Relaxed structures: Sr2Ag4GaSn3

In Sr2Ag4GaSn3, one Sr atom in 6 was replaced by Na, Ba or La. All runs used one cell of 30 atoms, in which the atoms and the lattice relaxed.

Sr2Ag4GaSn3 (C222), relaxed in r2SCAN (our DFT code) (doubtful: the k-mesh, or the interpolation on it, may be too coarse):
{"group": "C222", "cell": {"a": 6.446, "b": 6.48, "c": 11.75}, "sites": [["Ag", "2a", 0, 0, 0], ["Ag", "2b", 0, 0.5, 0], ["Ag", "4k", 0.25, 0.25, 0.3676], ["Ga", "2c", 0, 0.5, 0.5], ["Sn", "2d", 0, 0, 0.5], ["Sn", "4k", 0.25, 0.25, 0.1358], ["Sr", "4k", 0.25, 0.25, 0.7493]]}

Sr2Ag4GaSn3 (C222), relaxed in BEEF-vdW (VASP) (doubtful: the k-mesh, or the interpolation on it, may be too coarse):
{"group": "C222", "cell": {"a": 6.585, "b": 6.637, "c": 12.007}, "sites": [["Ag", "2a", 0, 0, 0], ["Ag", "2b", 0, 0.5, 0], ["Ag", "4k", 0.25, 0.25, 0.3659], ["Ga", "2c", 0, 0.5, 0.5], ["Sn", "2d", 0, 0, 0.5], ["Sn", "4k", 0.25, 0.25, 0.1358], ["Sr", "4k", 0.25, 0.25, 0.7519]]}

Sr2Ag4GaSn3 (C222), relaxed in HSE06 (our DFT code) (doubtful: the k-mesh, or the interpolation on it, may be too coarse):
{"group": "C222", "cell": {"a": 6.435, "b": 6.482, "c": 11.9}, "sites": [["Ag", "2a", 0, 0, 0], ["Ag", "2b", 0, 0.5, 0], ["Ag", "4k", 0.25, 0.25, 0.3655], ["Ga", "2c", 0, 0.5, 0.5], ["Sn", "2d", 0, 0, 0.5], ["Sn", "4k", 0.25, 0.25, 0.1357], ["Sr", "4k", 0.25, 0.25, 0.7509]]}

Sr2Ag4GaSn3 (C222), relaxed in rev-vdW-DF2 (CP2K):
{"group": "C222", "cell": {"a": 6.524, "b": 6.572, "c": 11.876}, "sites": [["Ag", "2a", 0, 0, 0], ["Ag", "2b", 0, 0.5, 0], ["Ag", "4k", 0.25, 0.25, 0.3672], ["Ga", "2c", 0, 0.5, 0.5], ["Sn", "2d", 0, 0, 0.5], ["Sn", "4k", 0.25, 0.25, 0.1366], ["Sr", "4k", 0.25, 0.25, 0.7503]]}

Na substituting for Sr in Sr2Ag4GaSn3 (C222), 1 in 6, relaxed in r2SCAN (our DFT code) (doubtful: the k-mesh, or the interpolation on it, may be too coarse):
30
Lattice="4.5726 4.5651 0 -9.067 4.4868 0 0 0 11.8223" pbc="T T T"
Ag -4.52 4.513 0.022
Ag -2.234 6.795 0.023
Sn -6.822 4.534 1.616
Sn -2.219 4.492 1.616
Sn 2.299 4.552 1.626
Na 0.013 2.27 2.917
Sr -4.501 6.788 2.97
Sr 0.032 6.803 2.97
Ag -6.805 4.532 4.339
Ag -2.236 4.494 4.339
Ag 2.299 4.552 4.331
Ga -2.273 2.241 5.938
Ga 2.299 2.298 5.938
Sn -4.52 4.513 5.9
Sn 0.037 4.538 5.901
Sn 4.562 4.567 5.901
Ga -2.234 6.795 5.891
Ag 0.013 2.27 7.49
Ag -4.475 6.781 7.489
Ag 0.006 6.81 7.489
Sr -6.793 4.506 8.854
Sr -2.248 4.52 8.854
Sr 2.299 4.552 8.859
Sn -4.55 2.254 10.211
Sn 0.013 2.27 10.214
Sn -4.49 6.772 10.211
Ag -2.27 2.241 11.807
Ag 2.296 2.298 11.807
Ag 0.04 4.546 11.817
Ag 4.558 4.558 11.817

Na substituting for Sr in Sr2Ag4GaSn3 (C222), 1 in 6, relaxed in PBEsol (our DFT code) (doubtful: the k-mesh, or the interpolation on it, may be too coarse):
30
Lattice="4.5199 4.5152 0 -8.9656 4.4409 0 0 0 11.7231" pbc="T T T"
Ag -4.47 4.466 0.018
Ag -2.21 6.723 0.024
Sn -2.195 4.442 1.595
Sn -6.746 4.49 1.595
Sn 2.272 4.503 1.62
Na 0.012 2.245 2.904
Sr -4.448 6.715 2.941
Sr 0.027 6.732 2.941
Ag -2.212 4.444 4.29
Ag -6.729 4.487 4.29
Ag 2.272 4.503 4.301
Sn -4.47 4.466 5.844
Ga -2.21 6.723 5.826
Sn -0.003 0.005 5.858
Ga -2.245 2.223 5.893
Ga 2.269 2.267 5.893
Sn 0.027 4.486 5.858
Ag 0.012 2.245 7.444
Ag -4.421 6.706 7.427
Ag 0 6.74 7.427
Sr -6.717 4.462 8.783
Sr -2.224 4.469 8.783
Sr 2.272 4.503 8.785
Sn -4.505 2.233 10.12
Sn 0.012 2.245 10.139
Sn -4.436 6.698 10.12
Ag -2.253 2.212 11.706
Ag 2.277 2.279 11.706
Ag 0.044 4.504 11.717
Ag 4.501 4.501 11.717

Na substituting for Sr in Sr2Ag4GaSn3 (C222), 1 in 6, relaxed in BEEF-vdW (VASP) (doubtful: the k-mesh, or the interpolation on it, may be too coarse):
30
Lattice="4.6661 4.6715 0 -9.2324 4.5713 0 0 0 12.1536" pbc="T T T"
Ag -4.6 4.605 0.034
Ag -2.267 6.94 0.049
Sn -6.957 4.638 1.662
Sn -2.243 4.571 1.662
Sn 2.35 4.655 1.671
Na 0.017 2.319 2.959
Sr -4.567 6.923 3.021
Sr 0.034 6.958 3.021
Ag -6.939 4.64 4.43
Ag -2.26 4.569 4.43
Ag 2.35 4.655 4.423
Ga -2.267 6.94 6.024
Ga -2.326 2.284 6.115
Sn -4.6 4.605 6.056
Sn 0.046 4.653 6.082
Ga -6.874 6.926 6.115
Sn -4.579 9.228 6.082
Ag 0.017 2.319 7.718
Ag -4.526 6.909 7.733
Ag -0.007 6.972 7.733
Sr -6.915 4.599 9.14
Sr -2.284 4.61 9.14
Sr 2.35 4.655 9.144
Sn -4.645 2.303 10.498
Sn 0.017 2.319 10.492
Sn -4.554 6.906 10.498
Ag -2.313 2.282 12.129
Ag 2.346 2.356 12.129
Ag 0.051 4.648 12.134
Ag 4.648 4.661 12.134

Na substituting for Sr in Sr2Ag4GaSn3 (C222), 1 in 6, relaxed in HSE06 (our DFT code) (doubtful: the k-mesh, or the interpolation on it, may be too coarse):
30
Lattice="4.5593 4.5722 0 -9.0331 4.4862 0 0 0 11.9946" pbc="T T T"
Ag -4.502 4.515 0.033
Ag -2.223 6.801 0.048
Sn -6.804 4.545 1.648
Sn -2.2 4.485 1.648
Sn 2.294 4.558 1.631
Na 0.014 2.272 2.953
Sr -4.477 6.787 2.997
Sr 0.032 6.815 2.997
Ag 2.294 4.558 4.341
Ag -6.795 4.547 4.386
Ag -2.209 4.483 4.386
Ga -2.284 2.229 6.024
Sn -4.502 4.515 5.984
Sn 4.529 4.543 6.001
Sn 0.059 4.573 6.001
Ga -6.72 6.801 6.024
Ga -2.223 6.801 5.959
Ag 0.014 2.272 7.591
Ag -4.439 6.769 7.639
Ag -0.006 6.833 7.639
Sr -6.767 4.509 9
Sr -2.238 4.52 9
Sr 2.294 4.558 9.011
Sn 0.014 2.272 10.34
Sn -4.543 2.26 10.37
Sn -4.461 6.769 10.37
Ag -2.254 2.249 11.973
Ag 2.283 2.294 11.973
Ag 0.036 4.546 11.972
Ag 4.552 4.57 11.972

Ba substituting for Sr in Sr2Ag4GaSn3 (C222), 1 in 6, relaxed in r2SCAN (our DFT code) (doubtful: the k-mesh, or the interpolation on it, may be too coarse):
30
Lattice="4.6692 4.6754 0 -9.3592 4.6962 0 0 0 11.3791" pbc="T T T"
Ag -2.348 7.027 0
Sn -7.007 4.677 1.521
Sn -2.359 4.702 1.521
Sn 2.331 4.679 1.484
Sr -4.677 2.351 2.83
Sr -4.689 7.028 2.83
Ba -0.003 2.341 2.863
Ag -7.011 4.656 4.242
Ag -2.355 4.723 4.242
Ag 2.331 4.679 4.235
Ga -2.374 2.356 5.697
Sn -4.683 4.689 5.7
Sn -0.01 4.714 5.709
Ga -6.992 7.022 5.697
Ga -2.348 7.027 5.713
Sn -4.687 9.34 5.709
Ag -0.003 2.341 7.117
Ag -4.685 2.361 7.159
Ag -4.681 7.017 7.159
Sr -7.023 4.691 8.549
Sr -2.343 4.687 8.549
Sr 2.331 4.679 8.551
Sn -0.003 2.341 9.847
Sn -4.686 2.358 9.853
Sn -4.68 7.021 9.853
Ag -2.351 2.364 11.362
Ag -4.683 4.689 11.377
Ag -0.026 4.694 11.356
Ag -7.016 7.015 11.362
Ag -4.671 9.36 11.356

Ba substituting for Sr in Sr2Ag4GaSn3 (C222), 1 in 6, relaxed in PBEsol (our DFT code) (doubtful: the k-mesh, or the interpolation on it, may be too coarse):
30
Lattice="4.6127 4.6201 0 -9.2389 4.6336 0 0 0 11.2878" pbc="T T T"
Ag -2.315 6.939 0
Sn -6.92 4.619 1.511
Sn -2.323 4.639 1.511
Sn 2.304 4.622 1.477
Sr -4.618 2.321 2.807
Ba -0.002 2.312 2.841
Sr -4.626 6.937 2.807
Ag -6.921 4.596 4.199
Ag 2.304 4.622 4.189
Ag -2.322 4.662 4.199
Ga -2.331 2.325 5.643
Ga -6.912 6.934 5.643
Sn -4.622 4.629 5.655
Sn -0.006 4.646 5.661
Ga -2.315 6.939 5.669
Sn -4.625 9.232 5.661
Ag -4.616 2.325 7.105
Ag -0.002 2.312 7.078
Ag -4.627 6.933 7.105
Sr -6.933 4.63 8.48
Sr -2.31 4.629 8.48
Sr 2.304 4.622 8.487
Sn -4.626 2.327 9.772
Sn -0.002 2.312 9.774
Sn -4.618 6.932 9.772
Ag -2.322 2.332 11.274
Ag -4.622 4.629 11.286
Ag -0.021 4.638 11.267
Ag -6.922 6.927 11.274
Ag -4.61 9.241 11.267

Ba substituting for Sr in Sr2Ag4GaSn3 (C222), 1 in 6, relaxed in BEEF-vdW (VASP) (doubtful: the k-mesh, or the interpolation on it, may be too coarse):
30
Lattice="4.7538 4.7614 0 -9.514 4.7679 0 0 0 11.7213" pbc="T T T"
Ag -4.758 4.766 0
Ag -2.381 7.146 0.001
Sn 2.376 4.762 1.542
Sn -7.127 4.755 1.57
Sn -2.39 4.776 1.57
Sr -4.755 2.389 2.874
Ba -0.001 2.382 2.937
Sr -4.761 7.143 2.874
Ag -7.123 4.716 4.336
Ag -2.394 4.815 4.336
Ag 2.376 4.762 4.33
Ga -2.41 2.397 5.854
Sn -4.758 4.766 5.874
Sn -0.007 4.796 5.877
Ga -7.106 7.135 5.854
Ga -2.381 7.146 5.898
Sn -4.755 9.496 5.877
Ag -4.751 2.396 7.408
Ag -0.001 2.382 7.354
Ag -4.765 7.135 7.408
Sr -7.138 4.761 8.841
Sr -2.378 4.77 8.841
Sr 2.376 4.762 8.84
Sn -0.001 2.382 10.127
Sn -4.759 2.391 10.151
Sn -4.758 7.14 10.151
Ag -2.379 2.396 11.708
Ag -9.501 4.765 11.699
Ag -0.015 4.766 11.699
Ag -7.137 7.135 11.708

Ba substituting for Sr in Sr2Ag4GaSn3 (C222), 1 in 6, relaxed in HSE06 (our DFT code) (doubtful: the k-mesh, or the interpolation on it, may be too coarse):
30
Lattice="4.6867 4.6936 0 -9.3869 4.7071 0 0 0 11.4466" pbc="T T T"
Ag -4.696 4.703 0.002
Ag -2.352 7.049 0.004
Sn -7.033 4.696 1.523
Sn -2.358 4.71 1.523
Sn 2.341 4.696 1.493
Sr -4.692 2.358 2.821
Sr -4.699 7.047 2.821
Ba -0.002 2.349 2.876
Ag -7.028 4.665 4.25
Ag -2.364 4.74 4.25
Ag 2.341 4.696 4.246
Ga -2.387 2.364 5.722
Sn -4.696 4.703 5.739
Sn -0.01 4.736 5.741
Ga -7.004 7.041 5.722
Sn -4.694 9.362 5.741
Ga -2.352 7.049 5.752
Ag -0.002 2.349 7.161
Ag -4.697 2.367 7.224
Ag -4.694 7.038 7.224
Sr -7.043 4.701 8.621
Sr -2.348 4.704 8.621
Sr 2.341 4.696 8.616
Sn -0.002 2.349 9.898
Sn -4.697 2.361 9.926
Sn -4.694 7.044 9.926
Ag -2.348 2.365 11.43
Ag -9.373 4.704 11.423
Ag -0.018 4.701 11.423
Ag -7.043 7.04 11.43

La substituting for Sr in Sr2Ag4GaSn3 (C222), 1 in 6, relaxed in r2SCAN (our DFT code) (doubtful: the k-mesh, or the interpolation on it, may be too coarse):
30
Lattice="4.5561 4.5701 0 -9.0956 4.5535 0 0 0 11.7379" pbc="T T T"
Ag -2.267 2.261 0.016
Ag 2.273 2.303 0.016
Ag -4.545 4.559 0.01
Ag 0.024 4.561 0.006
Ag 4.538 4.574 0.006
Ag -2.267 6.844 0.016
Sn -2.243 4.537 1.601
Sn -6.847 4.581 1.601
Sn 2.281 4.567 1.639
Sr -4.561 2.293 2.942
La 0.003 2.282 2.92
Sr -4.529 6.825 2.942
Ag -2.261 4.539 4.306
Ag -6.829 4.579 4.306
Ag 2.281 4.567 4.33
Ga -2.246 2.279 5.847
Ga 2.252 2.285 5.847
Ga -2.267 6.844 5.841
Sn 0.006 0.018 5.868
Sn -0.001 4.547 5.868
Sn -4.545 4.559 5.862
Ag -4.532 2.272 7.412
Ag 0.003 2.282 7.435
Ag -4.558 6.846 7.412
Sr -6.816 4.552 8.792
Sr -2.274 4.566 8.792
Sr 2.281 4.567 8.782
Sn 0.003 2.282 10.149
Sn 0.017 6.838 10.145
Sn -4.551 6.85 10.145

La substituting for Sr in Sr2Ag4GaSn3 (C222), 1 in 6, relaxed in PBEsol (our DFT code) (doubtful: the k-mesh, or the interpolation on it, may be too coarse):
30
Lattice="4.505 4.5193 0 -8.9929 4.5022 0 0 0 11.6281" pbc="T T T"
Ag -0.017 0.011 0.006
Ag -2.234 2.236 0.017
Ag 2.24 2.277 0.017
Ag -4.494 4.508 0.012
Ag 0.023 4.503 0.006
Ag -2.241 6.768 0.018
Sn -6.77 4.529 1.584
Sn -2.217 4.486 1.584
Sn 2.255 4.516 1.619
Sr -4.508 2.266 2.909
La 0.003 2.257 2.9
Sr -4.479 6.75 2.909
Ag -6.751 4.525 4.26
Ag -2.236 4.491 4.26
Ag 2.255 4.516 4.278
Sn 0.005 0.01 5.811
Ga -2.228 2.253 5.788
Ga 2.234 2.261 5.788
Sn -4.494 4.508 5.809
Sn 0.001 4.504 5.811
Ga -2.241 6.768 5.793
Ag -4.48 2.247 7.355
Ag 0.003 2.257 7.359
Ag -4.507 6.768 7.355
Sr -6.739 4.499 8.715
Sr -2.248 4.517 8.715
Sr 2.255 4.516 8.705
Sn 0.003 2.257 10.044
Sn -4.501 6.774 10.056
Sn 0.019 6.761 10.056

La substituting for Sr in Sr2Ag4GaSn3 (C222), 1 in 6, relaxed in BEEF-vdW (VASP) (doubtful: the k-mesh, or the interpolation on it, may be too coarse):
30
Lattice="4.6529 4.6689 0 -9.2764 4.6396 0 0 0 12.0029" pbc="T T T"
Ag -2.317 2.294 0.021
Ag 2.327 2.365 0.021
Ag -4.633 4.649 0.014
Ag 0.04 4.66 0.009
Ag 4.623 4.668 0.009
Ag -2.307 6.984 0.026
Sn -2.274 4.617 1.635
Sn -6.993 4.682 1.635
Sn 2.331 4.664 1.697
Sr -4.65 2.333 2.977
La 0.005 2.33 2.951
Sr -4.616 6.966 2.977
Ag -2.309 4.627 4.375
Ag -6.957 4.672 4.375
Ag 2.331 4.664 4.421
Sn 0.016 0.035 5.993
Ga -2.279 2.327 5.968
Ga 2.288 2.332 5.968
Sn -4.633 4.649 5.997
Sn -0.006 4.625 5.993
Ga -2.307 6.984 5.961
Ag 0.005 2.33 7.642
Ag -4.652 6.993 7.595
Ag 0.038 6.975 7.595
Sr -6.951 4.642 9.02
Sr -2.315 4.657 9.02
Sr 2.331 4.664 9.006
Sn 0.005 2.33 10.393
Sn -4.635 6.986 10.371
Sn 0.021 6.981 10.371

La substituting for Sr in Sr2Ag4GaSn3 (C222), 1 in 6, relaxed in HSE06 (our DFT code) (doubtful: the k-mesh, or the interpolation on it, may be too coarse):
30
Lattice="4.5554 4.5715 0 -9.0861 4.5467 0 0 0 11.8693" pbc="T T T"
Ag -2.267 2.258 0.023
Ag 2.275 2.305 0.023
Ag -4.539 4.555 0.008
Ag 0.027 4.562 0.012
Ag 4.537 4.573 0.012
Ag -2.261 6.841 0.016
Sn -2.237 4.533 1.617
Sn -6.841 4.577 1.617
Sn 2.282 4.567 1.665
La 0.004 2.282 2.91
Sr -4.557 2.29 2.956
Sr -4.521 6.82 2.956
Ag -2.256 4.533 4.329
Ag -6.822 4.577 4.329
Ag 2.282 4.567 4.364
Sn 0.011 0.029 5.932
Ga -2.234 2.28 5.91
Ga 2.242 2.283 5.91
Sn -0.003 4.534 5.932
Sn -4.539 4.555 5.925
Ga -2.261 6.841 5.895
Ag -4.525 2.266 7.513
Ag -4.552 6.844 7.513
Ag 0.004 2.282 7.556
Sr -6.807 4.546 8.908
Sr -2.271 4.564 8.908
Sr 2.282 4.567 8.894
Sn 0.004 2.282 10.278
Sn -4.548 6.85 10.26
Sn 0.025 6.832 10.26
